Relaxed structures: ICl3

Hydrostatic pressure was applied to ICl3. The atoms and the lattice relaxed at each pressure.

ICl3 (P-1), relaxed in HSE06+D3 (VASP):
{"group": "P-1", "cell": {"a": 5.622, "b": 5.969, "c": 8.549, "alpha": 71.62, "beta": 80.79, "gamma": 83.16}, "sites": [["Cl", "2i", 0.1256, 0.2774, 0.8693], ["Cl", "2i", 0.2118, 0.7377, 0.4511], ["Cl", "2i", 0.444, 0.2621, 0.2076], ["I", "2i", 0.1786, 0.0004, 0.1845]]}

ICl3 (P-1), relaxed in rev-vdW-DF2 (VASP):
{"group": "P-1", "cell": {"a": 5.42, "b": 5.715, "c": 8.323, "alpha": 72.11, "beta": 77.52, "gamma": 81.0}, "sites": [["Cl", "2i", 0.1293, 0.2923, 0.8616], ["Cl", "2i", 0.2164, 0.7231, 0.4641], ["Cl", "2i", 0.4618, 0.2777, 0.2048], ["I", "2i", 0.1826, 0.0011, 0.1865]]}

ICl3 (P-1), relaxed in r2SCAN+D3(BJ) (VASP):
{"group": "P-1", "cell": {"a": 5.434, "b": 5.7, "c": 8.317, "alpha": 72.04, "beta": 78.04, "gamma": 81.16}, "sites": [["Cl", "2i", 0.1296, 0.2919, 0.8607], ["Cl", "2i", 0.2149, 0.7272, 0.4611], ["Cl", "2i", 0.4574, 0.2747, 0.2053], ["I", "2i", 0.182, 0.0014, 0.186]]}

ICl3 (P-1), at 0.5 GPa, relaxed in HSE06+D3 (VASP):
{"group": "P-1", "cell": {"a": 5.492, "b": 5.826, "c": 8.365, "alpha": 71.6, "beta": 79.38, "gamma": 82.32}, "sites": [["Cl", "2i", 0.1273, 0.2849, 0.8645], ["Cl", "2i", 0.2145, 0.7313, 0.4576], ["Cl", "2i", 0.4496, 0.2669, 0.2088], ["I", "2i", 0.1803, 0.0004, 0.1863]]}

ICl3 (P-1), at 0.5 GPa, relaxed in rev-vdW-DF2 (VASP):
{"group": "P-1", "cell": {"a": 5.351, "b": 5.636, "c": 8.241, "alpha": 72.07, "beta": 76.76, "gamma": 80.52}, "sites": [["Cl", "2i", 0.1302, 0.2969, 0.859], ["Cl", "2i", 0.2174, 0.7197, 0.4669], ["Cl", "2i", 0.4645, 0.2798, 0.2057], ["I", "2i", 0.1828, 0.0011, 0.187]]}

ICl3 (P-1), at 0.5 GPa, relaxed in r2SCAN+D3(BJ) (VASP):
{"group": "P-1", "cell": {"a": 5.363, "b": 5.627, "c": 8.234, "alpha": 72.05, "beta": 77.3, "gamma": 80.69}, "sites": [["Cl", "2i", 0.1302, 0.2962, 0.8584], ["Cl", "2i", 0.216, 0.724, 0.4636], ["Cl", "2i", 0.4601, 0.2768, 0.2063], ["I", "2i", 0.1824, 0.0014, 0.1866]]}

ICl3 (P-1), at 1 GPa, relaxed in HSE06+D3 (VASP):
{"group": "P-1", "cell": {"a": 5.401, "b": 5.724, "c": 8.262, "alpha": 71.72, "beta": 78.49, "gamma": 81.74}, "sites": [["Cl", "2i", 0.129, 0.2897, 0.8616], ["Cl", "2i", 0.2154, 0.7282, 0.4609], ["Cl", "2i", 0.4539, 0.2702, 0.2094], ["I", "2i", 0.1812, 0.0007, 0.1871]]}

ICl3 (P-1), at 1 GPa, relaxed in rev-vdW-DF2 (VASP):
{"group": "P-1", "cell": {"a": 5.297, "b": 5.58, "c": 8.178, "alpha": 72.07, "beta": 76.17, "gamma": 80.15}, "sites": [["Cl", "2i", 0.1308, 0.3002, 0.8571], ["Cl", "2i", 0.2179, 0.7175, 0.4687], ["Cl", "2i", 0.4667, 0.2812, 0.2063], ["I", "2i", 0.183, 0.0012, 0.1873]]}

ICl3 (P-1), at 1 GPa, relaxed in r2SCAN+D3(BJ) (VASP):
{"group": "P-1", "cell": {"a": 5.309, "b": 5.572, "c": 8.171, "alpha": 72.06, "beta": 76.74, "gamma": 80.32}, "sites": [["Cl", "2i", 0.1306, 0.2993, 0.8565], ["Cl", "2i", 0.2166, 0.7217, 0.4654], ["Cl", "2i", 0.4623, 0.2781, 0.2071], ["I", "2i", 0.1827, 0.0014, 0.1869]]}

ICl3 (P-1), at 1.5 GPa, relaxed in HSE06+D3 (VASP):
{"group": "P-1", "cell": {"a": 5.337, "b": 5.645, "c": 8.185, "alpha": 71.82, "beta": 77.83, "gamma": 81.27}, "sites": [["Cl", "2i", 0.13, 0.2935, 0.8592], ["Cl", "2i", 0.2163, 0.7258, 0.4631], ["Cl", "2i", 0.4572, 0.2726, 0.2097], ["I", "2i", 0.1818, 0.0011, 0.1874]]}

ICl3 (P-1), at 1.5 GPa, relaxed in rev-vdW-DF2 (VASP):
{"group": "P-1", "cell": {"a": 5.254, "b": 5.532, "c": 8.128, "alpha": 72.07, "beta": 75.68, "gamma": 79.85}, "sites": [["Cl", "2i", 0.1312, 0.3029, 0.8555], ["Cl", "2i", 0.2182, 0.7158, 0.4701], ["Cl", "2i", 0.4684, 0.2824, 0.2069], ["I", "2i", 0.183, 0.0014, 0.1874]]}

ICl3 (P-1), at 1.5 GPa, relaxed in r2SCAN+D3(BJ) (VASP):
{"group": "P-1", "cell": {"a": 5.265, "b": 5.527, "c": 8.121, "alpha": 72.08, "beta": 76.27, "gamma": 80.03}, "sites": [["Cl", "2i", 0.131, 0.3018, 0.855], ["Cl", "2i", 0.217, 0.72, 0.4668], ["Cl", "2i", 0.4641, 0.2792, 0.2076], ["I", "2i", 0.1828, 0.0015, 0.1871]]}
